Relaxed structures: CoTeBr

In CoTeBr, a fraction x of the Co atoms was replaced by Rh. Every composition used one cell of 12 atoms with 4 of these sites, and the atoms and the lattice relaxed.

CoTeBr (R3m), relaxed in r2SCAN+rVV10 (our DFT code):
{"group": "R3m", "cell": {"a": 3.592, "c": 18.8}, "sites": [["Br", "3a", 0, 0, 0.7428], ["Co", "3a", 0, 0, 0.0007], ["Te", "3a", 0, 0, 0.2599]]}

CoTeBr (R3m), relaxed in rVV10 (our DFT code):
{"group": "R3m", "cell": {"a": 3.668, "c": 18.544}, "sites": [["Br", "3a", 0, 0, 0.7454], ["Co", "3a", 0, 0, 0.9998], ["Te", "3a", 0, 0, 0.2582]]}

CoTeBr (R3m), relaxed in LDA+U (VASP):
{"group": "R3m", "cell": {"a": 3.527, "c": 18.234}, "sites": [["Br", "3a", 0, 0, 0.2577], ["Co", "3a", 0, 0, 0.9977], ["Te", "3a", 0, 0, 0.7412]]}

Co3RhTe4Br4 (R3m), relaxed in rVV10 (our DFT code):
{"group": "R3m", "cell": {"a": 7.419, "c": 18.567}, "sites": [["Br", "3a", 0, 0, 0.2555], ["Br", "9b", 0.0108, 0.5054, 0.2529], ["Co", "9b", 0.0008, 0.5004, 0.0005], ["Rh", "3a", 0, 0, 0.0011], ["Te", "3a", 0, 0, 0.7409], ["Te", "9b", 0.1709, 0.3418, 0.0762]]}

CoRhTe2Br2 (Pm), relaxed in r2SCAN+rVV10 (our DFT code):
{"group": "Pm", "cell": {"a": 6.376, "b": 3.656, "c": 6.619, "beta": 108.53}, "sites": [["Br", "1a", 0.267, 0, 0.7698], ["Br", "1b", 0.7409, 0.5, 0.7602], ["Co", "1b", 0.4993, 0.5, 0.9994], ["Rh", "1a", 0.0025, 0, 0.0032], ["Te", "1a", 0.7331, 0, 0.2208], ["Te", "1b", 0.2504, 0.5, 0.2262]]}

CoRhTe2Br2 (Pm), relaxed in rVV10 (our DFT code):
{"group": "Pm", "cell": {"a": 6.509, "b": 3.736, "c": 6.556, "beta": 109.06}, "sites": [["Br", "1a", 0.2651, 0, 0.7621], ["Br", "1b", 0.7389, 0.5, 0.7527], ["Co", "1b", 0.5003, 0.5, 0.0022], ["Rh", "1a", 0.0025, 0, 0.0043], ["Te", "1a", 0.7339, 0, 0.2262], ["Te", "1b", 0.2525, 0.5, 0.2322]]}

CoRhTe2Br2 (Pm), relaxed in LDA+U (VASP):
{"group": "Pm", "cell": {"a": 6.309, "b": 3.607, "c": 6.403, "beta": 108.91}, "sites": [["Br", "1a", 0.2684, 0, 0.771], ["Br", "1b", 0.7392, 0.5, 0.76], ["Co", "1b", 0.4972, 0.5, 0.994], ["Rh", "1a", 0.002, 0, 0.0008], ["Te", "1a", 0.7318, 0, 0.2235], ["Te", "1b", 0.2545, 0.5, 0.2304]]}

CoRh3Te4Br4 (R3m), relaxed in rVV10 (our DFT code):
{"group": "R3m", "cell": {"a": 7.562, "c": 18.616}, "sites": [["Br", "3a", 0, 0, 0.2515], ["Br", "9b", 0.0121, 0.5061, 0.2479], ["Co", "3a", 0, 0, 0.499], ["Rh", "9b", 0.0008, 0.5004, 0.4983], ["Te", "3a", 0, 0, 0.7546], ["Te", "9b", 0.1708, 0.3415, 0.09]]}

RhTeBr (R3m), relaxed in r2SCAN+rVV10 (our DFT code):
{"group": "R3m", "cell": {"a": 3.728, "c": 18.861}, "sites": [["Br", "3a", 0, 0, 0.748], ["Rh", "3a", 0, 0, 0.9982], ["Te", "3a", 0, 0, 0.2573]]}

RhTeBr (R3m), relaxed in LDA+U (VASP):
{"group": "R3m", "cell": {"a": 3.706, "c": 18.081}, "sites": [["Br", "3a", 0, 0, 0.7484], ["Rh", "3a", 0, 0, 0.9991], ["Te", "3a", 0, 0, 0.2559]]}
